SbGa4P3As2 (R3m)

This crystal was derived from InGa4P3As2 (R3m; itself made from GaP by substitution) by replacing In by Sb.

How was it computed?
Structure relaxed by PBEsol in the program VASP. Relaxed separately: the machine-learned potential PET-OMat-S.

Computing times, on virtual CPUs of a shared server
Method | k-points | One run
PBEsol (VASP) | 9×9×9 | 3.8 min on 4 CPUs
r2SCAN (VASP) | 9×9×9 | 11 min on 6 CPUs
PET-OMat-S | n/a | under 1 s on 1 CPU
One run is the wall time to compute the 10-atom cell from scratch, at fixed geometry with those k-points, plus any analysis of its bands, orbitals and charges, which differs between methods.

A machine-learned potential finds that this structure, once disturbed, distorts and gains at least 56 meV per atom. The density of states is a broadened average over interpolated bands, and can be 20% or more from the value at the Fermi level itself. The formation energy's elemental references include orthorhombic P.

What does the calculation predict?
Formation energy (eV/atom): PBEsol gives −0.152, PET-OMat-S gives −0.188
Volume per atom (Å³): PBEsol gives 22.99, PET-OMat-S gives 23.96
Density of states at E_F (states/eV per atom): PBEsol gives 0.24

It has no band gap in PBEsol.

What is known of its stability?
At 0 K, PET-OMat-S finds it unstable against strain.

Where are the atoms?
data_SbGa4P3As2
_symmetry_space_group_name_H-M 'R3m'
_symmetry_Int_Tables_number 160
_cell_length_a 3.888
_cell_length_b 3.888
_cell_length_c 52.664
_cell_angle_alpha 90
_cell_angle_beta 90
_cell_angle_gamma 120
loop_
_atom_site_label
_atom_site_fract_x
_atom_site_fract_y
_atom_site_fract_z
P1 0 0 0.4384
P2 0 0 0.2564
P3 0 0 0.6492
Ga1 0 0 0.9966
Ga2 0 0 0.3931
Ga3 0 0 0.2113
Ga4 0 0 0.6039
As1 0 0 0.0437
As2 0 0 0.8595
Sb1 0 0 0.7979